Rb2TlKH4 (Cmmm)

This crystal was derived from Rb3KH4 (Cmmm) by replacing 33.3% of the Rb by Cs in an ordered pattern, then replacing Cs by Tl.

Method
HSE06: hybrid DFT (our DFT code), gave the structure
r2SCAN: meta-GGA DFT (our DFT code), relaxed for itself
r2SCAN+D3(BJ)-ATM+SOC: meta-GGA DFT (our DFT code), relaxed for itself

Computing times, on virtual CPUs of a shared AMD EPYC server
Method | k-points | One run
HSE06 (our DFT code) | 4×4×6 | 34 s on 2 CPUs
r2SCAN (our DFT code) | 4×4×6 | 28 s on 1 CPU
r2SCAN+D3(BJ)-ATM+SOC (our DFT code) | 4×4×6 | 48 s on 1 CPU
revPBE0 (our DFT code) | 3×3×4 | 38 s on 1 CPU
RPA@r2SCAN (VASP) | n/a | not given
HSE06+BSE (VASP) | 4×4×6 | not given
One run is the wall time to compute the 8-atom cell from scratch, at fixed geometry with those k-points, plus any analysis of its bands, orbitals and charges, which differs between methods. Semilocal runs correct the energies, forces and stresses of revPBE0 (our DFT code) for a coarse k-mesh, and a single run's time leaves them out. The time of a method with +BSE in its name includes its semilocal bands and screening, but not the run whose gap it borrows. The RPA's time for a cell covers about twenty starts of its program, on the primitive cell and several k-meshes, which count as one run.

A machine-learned potential finds that this structure, once disturbed, distorts and gains at least 44 meV per atom.

Properties
Property | HSE06 | r2SCAN | r2SCAN+D3(BJ)-ATM+SOC
Band gap (eV) | 2.06 | 1.61 | 1.37
Formation energy (eV/atom) | −0.016 | −0.081 | −0.086
Volume per atom (Å³) | 24.24 | 23.71 | 23.01
Harmonic-mean electron mass (m_e) | n/a | 0.536 | 0.593
Harmonic-mean hole mass (m_e) | n/a | 1.07 | 1.07
Highest TO phonon at Γ (cm⁻¹) | 794 | 810 | n/a

In HSE06 the gap is indirect. revPBE0 typically makes a semiconductor's gap 0.6 eV too wide. The hybrid revPBE0 in our DFT code disagrees on the band gap, giving 2.98 eV. Local-orbital rev-vdW-DF2 in the program CP2K disagrees on the harmonic-mean hole mass, giving 0.65 m_e. Excitons were added by the Bethe-Salpeter equation (HSE06+BSE, in VASP), on r2SCAN bands moved rigidly to the gap of HSE06. In tests, such excitons' binding energies lay 10 to 90% above those of published calculations. The ions are held still. In a polar crystal their screening weakens the real binding, at times severalfold if it is well under 1 eV. In HSE06+BSE, the lowest direct exciton's binding energy is 0.75 eV. The binding energy counts from the smallest direct gap, and that exciton is dark or weak. The cohesive energies that follow leave out zero-point motion and spin-orbit coupling. Auxiliary-field quantum Monte Carlo (AFQMC, in our DFT code with VASP) gives a cohesive energy of 1.81 ± 0.07 eV/atom at the HSE06 geometry, while PBEsol gives 1.80, r2SCAN gives 1.80, Hartree-Fock gives 1.13 and the RPA on Hartree-Fock's orbitals gives 1.67.

Stability
At 0 K, HSE06 finds it unstable, with imaginary vibration at the zone centre (down to 222i cm⁻¹). The RPA's numerical error is about 5 meV per atom in a crystal with a clear gap and 15 in one without, or at times three times that, so it doesn't resolve smaller differences. In RPA@r2SCAN (VASP), at the HSE06 geometry, this crystal's formation energy from the elements is −0.064 eV/atom.

Structure
data_Rb2TlKH4
_symmetry_space_group_name_H-M 'Cmmm'
_symmetry_Int_Tables_number 65
_cell_length_a 8.172
_cell_length_b 11.534
_cell_length_c 4.114
_cell_angle_alpha 90
_cell_angle_beta 90
_cell_angle_gamma 90
loop_
_atom_site_label
_atom_site_fract_x
_atom_site_fract_y
_atom_site_fract_z
H1 0.2501 0 0.5
H2 0 0.2479 0
K1 0 0.5 0
Tl1 0 0 0
Rb1 0.25 0.25 0.5